Crystal record: SnSiS4 (C2)

This crystal was derived from SnSiO4 (C2; itself made from SiO2 by substitution) by replacing O by S.

How was it computed?
We optimised the atoms and lattice with plane-wave PBEsol in VASP, keeping the symmetry. We then ran the hybrid HSE06@PBE (GPAW) on the result. For comparison we relaxed it with the machine-learned potential MACE-MPA-0.

Computing times, on virtual CPUs of a shared server
Method | k-points | One run
PBEsol (VASP) | 4×4×2 | not given
r2SCAN (VASP) | 4×4×2 | not given
HSE06@PBE (GPAW) | 3×3×1 | 87 s on 4 CPUs
MACE-MPA-0 | n/a | under 1 s on 1 CPU
One run is the wall time to compute the 12-atom cell from scratch, at fixed geometry with those k-points, plus any analysis of its bands, orbitals and charges, which differs between methods.

An atom moved by 0.8 Å as the cell relaxed, so its bonds may not be those that it was built with. A machine-learned potential finds that this structure, once disturbed, distorts and gains at least 47 meV per atom. The formation energy's elemental references include the S8 molecule.

What does the calculation predict?
Property | Method and value
Band gap (eV) | PBEsol gives 1.63, HSE06@PBE gives 2.68
Formation energy (eV/atom) | PBEsol gives −0.406, MACE-MPA-0 gives −0.413
Volume per atom (Å³) | PBEsol gives 26.65, MACE-MPA-0 gives 28.35
Harmonic-mean electron mass (m_e) | PBEsol gives 0.639

In PBEsol the gap is direct; the valence edge is mainly S p; the conduction edge is mainly S p and Sn s.

What is known of its stability?
At 0 K, local-orbital LDA in the program CP2K finds it unstable, with imaginary vibration at the zone centre (down to 55i cm⁻¹).

Where are the atoms?
data_SnSiS4
_symmetry_space_group_name_H-M 'C2'
_symmetry_Int_Tables_number 5
_cell_length_a 5.609
_cell_length_b 11.087
_cell_length_c 10.3
_cell_angle_alpha 90
_cell_angle_beta 92.85
_cell_angle_gamma 90
loop_
_atom_site_label
_atom_site_fract_x
_atom_site_fract_y
_atom_site_fract_z
S1 0.1016 0.328 0.1694
S2 0.3211 0.1852 0.6304
S3 0 0.5739 0
S4 0 0.4281 0.5
S5 0.1228 0.9832 0.253
Si1 0.138 0.3454 0.6762
Sn1 0.3663 0.1572 0.2001